Monoclinic In2Al5GaAs5N3 from first principles

In2Al5GaAs5N3 was derived from InGa3N4 (Pmn21; itself made from GaN by substitution) by replacing 62.5% of the N by P in an ordered pattern, then replacing P by As, then replacing 83.3% of the Ga by Al in an ordered pattern.

Our DFT code relaxed the cell in r2SCAN, with our DFT code's soft PAW datasets, plane waves to 500 eV, Gaussian smearing of 0.1 eV. A copy was also relaxed with PBEsol (our DFT code) and the machine-learned potential PET-MAD-S 1.6.

Computing times, on virtual CPUs of a shared Intel Xeon (Granite Rapids) server
Method | k-points | One run
r2SCAN (our DFT code) | 5×8×2 | 3.5 min on 2 CPUs
r2SCAN (VASP) | 5×8×2 | not given
PBEsol (our DFT code) | 5×8×2 | 3.3 min on 1 CPU
PET-MAD-S 1.6 | n/a | under 1 s on 1 CPU
One run is the wall time to compute the 16-atom cell from scratch, at fixed geometry with those k-points, plus any analysis of its bands, orbitals and charges, which differs between methods.

The density of states is a broadened average over interpolated bands, and can be 20% or more from the value at the Fermi level itself.

Property | r2SCAN | PBEsol | PET-MAD-S 1.6
Formation energy (eV/atom) | −0.506 | −0.378 | −0.493
Volume per atom (Å³) | 18.48 | 18.35 | 18.44
Bulk modulus (GPa) | n/a | n/a | 90
Density of states within 0.4 eV of E_F (states/eV per atom) | 0.05 | 0.09 | n/a

It has no band gap in r2SCAN.

At 0 K, PET-MAD-S 1.6 finds no imaginary vibration in a supercell of 64 atoms.

The crystal is monoclinic (Pm). Its primitive cell in extended XYZ format, in Å:
16
Lattice="-0.0116 0 -6.2442 0 3.6938 0 12.8198 0 -0.0014" pbc="T T T"
As 6.097 1.847 -4.019
As 6.777 0 -0.943
As 2.408 0 -3.995
As 0.595 0 -0.768
As 10.307 1.847 -0.888
N 3.711 1.847 -0.595
N 11.999 1.847 -3.957
N 9.305 0 -3.755
Al 5.531 1.847 -0.127
Al 7.46 0 -3.264
Al 2.952 0 -0.169
Al 12.326 1.847 -5.849
Al 10.177 1.847 -3.373
Ga 0.06 0 -3.233
In 3.765 1.847 -2.82
In 9.007 0 -5.964